Relaxed structures: K2Li2SSe

In K2Li2SSe, a fraction x of the Li atoms was replaced by Na. Every composition used one cell of 12 atoms with 4 of these sites, and the atoms and the lattice relaxed.

K2Li2SSe (P4mm), relaxed in LDA (VASP):
{"group": "P4mm", "cell": {"a": 4.289, "c": 6.92}, "sites": [["K", "1a", 0, 0, 0.3171], ["K", "1b", 0.5, 0.5, 0.9993], ["Li", "2c", 0, 0.5, 0.6711], ["S", "1a", 0, 0, 0.8541], ["Se", "1b", 0.5, 0.5, 0.4701]]}

K2Li2SSe (P4mm), relaxed in r2SCAN+SOC (our DFT code):
{"group": "P4mm", "cell": {"a": 4.403, "c": 7.099}, "sites": [["K", "1a", 0, 0, 0.9986], ["K", "1b", 0.5, 0.5, 0.3184], ["Li", "2c", 0, 0.5, 0.6706], ["S", "1b", 0.5, 0.5, 0.8525], ["Se", "1a", 0, 0, 0.4719]]}

K2Li2SSe (P4mm), relaxed in vdW-DF-cx (SIESTA):
{"group": "P4mm", "cell": {"a": 4.406, "c": 7.105}, "sites": [["K", "1a", 0, 0, 0.0001], ["K", "1b", 0.5, 0.5, 0.3179], ["Li", "2c", 0, 0.5, 0.6704], ["S", "1b", 0.5, 0.5, 0.8557], ["Se", "1a", 0, 0, 0.4681]]}

K4NaLi3S2Se2 (Fmm2), relaxed in PBEsol (our DFT code):
{"group": "Fmm2", "cell": {"a": 8.896, "b": 8.897, "c": 14.284}, "sites": [["K", "8c", 0, 0.2471, 0.251], ["K", "8d", 0.249, 0, 0.4077], ["Li", "4a", 0, 0, 0.0855], ["Li", "8b", 0.25, 0.25, 0.085], ["Na", "4a", 0, 0, 0.5866], ["S", "8d", 0.2376, 0, 0.1802], ["Se", "8c", 0, 0.2394, 0.9815]]}

K4NaLi3S2Se2 (Fmm2), relaxed in LDA (VASP):
{"group": "Fmm2", "cell": {"a": 8.741, "b": 8.741, "c": 14.019}, "sites": [["K", "8c", 0, 0.2479, 0.0927], ["K", "8d", 0.2487, 0, 0.2491], ["Li", "4a", 0, 0, 0.4143], ["Li", "8b", 0.25, 0.25, 0.4149], ["Na", "4a", 0, 0, 0.9135], ["S", "8c", 0, 0.2376, 0.319], ["Se", "8d", 0.2391, 0, 0.519]]}

K4NaLi3S2Se2 (Fmm2), relaxed in r2SCAN+SOC (our DFT code):
{"group": "Fmm2", "cell": {"a": 8.975, "b": 8.979, "c": 14.354}, "sites": [["K", "8c", 0, 0.2476, 0.2507], ["K", "8d", 0.249, 0, 0.4079], ["Li", "4a", 0, 0, 0.0854], ["Li", "8b", 0.25, 0.25, 0.0848], ["Na", "4a", 0, 0, 0.5866], ["S", "8d", 0.2384, 0, 0.1798], ["Se", "8c", 0, 0.2401, 0.9822]]}

K4NaLi3S2Se2 (Fmm2), relaxed in vdW-DF-cx (SIESTA):
{"group": "Fmm2", "cell": {"a": 8.982, "b": 8.983, "c": 14.398}, "sites": [["K", "8c", 0, 0.2474, 0.2513], ["K", "8d", 0.2492, 0, 0.4076], ["Li", "4a", 0, 0, 0.0853], ["Li", "8b", 0.25, 0.25, 0.0848], ["Na", "4a", 0, 0, 0.5863], ["S", "8d", 0.2384, 0, 0.1815], ["Se", "8c", 0, 0.2399, 0.9804]]}

K2NaLiSSe (Pmm2), relaxed in PBEsol (our DFT code):
{"group": "Pmm2", "cell": {"a": 4.511, "b": 4.512, "c": 7.313}, "sites": [["K", "1b", 0, 0.5, 0.9942], ["K", "1c", 0.5, 0, 0.689], ["Li", "1d", 0.5, 0.5, 0.3304], ["Na", "1a", 0, 0, 0.3282], ["S", "1c", 0.5, 0, 0.1288], ["Se", "1b", 0, 0.5, 0.5467]]}

K2NaLiSSe (Pmm2), relaxed in LDA (VASP):
{"group": "Pmm2", "cell": {"a": 4.43, "b": 4.43, "c": 7.181}, "sites": [["K", "1a", 0, 0, 0.0054], ["K", "1d", 0.5, 0.5, 0.3106], ["Li", "1b", 0, 0.5, 0.6699], ["Na", "1c", 0.5, 0, 0.672], ["S", "1d", 0.5, 0.5, 0.8726], ["Se", "1a", 0, 0, 0.4522]]}

K2NaLiSSe (Pmm2), relaxed in r2SCAN+SOC (our DFT code):
{"group": "Pmm2", "cell": {"a": 4.551, "b": 4.554, "c": 7.331}, "sites": [["K", "1a", 0, 0, 0.9951], ["K", "1d", 0.5, 0.5, 0.6883], ["Li", "1c", 0.5, 0, 0.3308], ["Na", "1b", 0, 0.5, 0.328], ["S", "1d", 0.5, 0.5, 0.1306], ["Se", "1a", 0, 0, 0.5445]]}

K2NaLiSSe (Pmm2), relaxed in vdW-DF-cx (SIESTA):
{"group": "Pmm2", "cell": {"a": 4.555, "b": 4.56, "c": 7.366}, "sites": [["K", "1a", 0, 0, 0.9941], ["K", "1d", 0.5, 0.5, 0.6888], ["Li", "1c", 0.5, 0, 0.331], ["Na", "1b", 0, 0.5, 0.3286], ["S", "1d", 0.5, 0.5, 0.1272], ["Se", "1a", 0, 0, 0.5477]]}

K4Na3LiS2Se2 (Fmm2), relaxed in PBEsol (our DFT code):
{"group": "Fmm2", "cell": {"a": 9.148, "b": 9.153, "c": 14.799}, "sites": [["K", "8c", 0, 0.2442, 0.7451], ["K", "8d", 0.2489, 0, 0.0963], ["Li", "4a", 0, 0, 0.9147], ["Na", "4a", 0, 0, 0.414], ["Na", "8b", 0.25, 0.25, 0.4145], ["S", "8d", 0.2373, 0, 0.8123], ["Se", "8c", 0, 0.2399, 0.0261]]}

K4Na3LiS2Se2 (Fmm2), relaxed in LDA (VASP):
{"group": "Fmm2", "cell": {"a": 8.967, "b": 8.972, "c": 14.551}, "sites": [["K", "8c", 0, 0.2468, 0.7455], ["K", "8d", 0.2494, 0, 0.5963], ["Li", "4a", 0, 0, 0.9145], ["Na", "4a", 0, 0, 0.4141], ["Na", "8b", 0.25, 0.25, 0.4144], ["S", "8d", 0.2377, 0, 0.8115], ["Se", "8c", 0, 0.2397, 0.0266]]}

K4Na3LiS2Se2 (Fmm2), relaxed in r2SCAN+SOC (our DFT code):
{"group": "Fmm2", "cell": {"a": 9.225, "b": 9.23, "c": 14.825}, "sites": [["K", "8c", 0, 0.2451, 0.7458], ["K", "8d", 0.2492, 0, 0.0957], ["Li", "4a", 0, 0, 0.915], ["Na", "4a", 0, 0, 0.414], ["Na", "8b", 0.25, 0.25, 0.4144], ["S", "8d", 0.2384, 0, 0.8133], ["Se", "8c", 0, 0.2407, 0.0249]]}

K4Na3LiS2Se2 (Fmm2), relaxed in vdW-DF-cx (SIESTA):
{"group": "Fmm2", "cell": {"a": 9.239, "b": 9.24, "c": 14.932}, "sites": [["K", "8c", 0, 0.2489, 0.4038], ["K", "8d", 0.2449, 0, 0.7549], ["Li", "4a", 0, 0, 0.5848], ["Na", "4a", 0, 0, 0.0857], ["Na", "8b", 0.25, 0.25, 0.0853], ["S", "8c", 0, 0.2385, 0.6886], ["Se", "8d", 0.2404, 0, 0.4735]]}

K2Na2SSe (P4mm), relaxed in r2SCAN+SOC (our DFT code):
{"group": "P4mm", "cell": {"a": 4.654, "c": 7.561}, "sites": [["K", "1a", 0, 0, 0.0121], ["K", "1b", 0.5, 0.5, 0.3047], ["Na", "2c", 0, 0.5, 0.6709], ["S", "1b", 0.5, 0.5, 0.8803], ["Se", "1a", 0, 0, 0.4438]]}
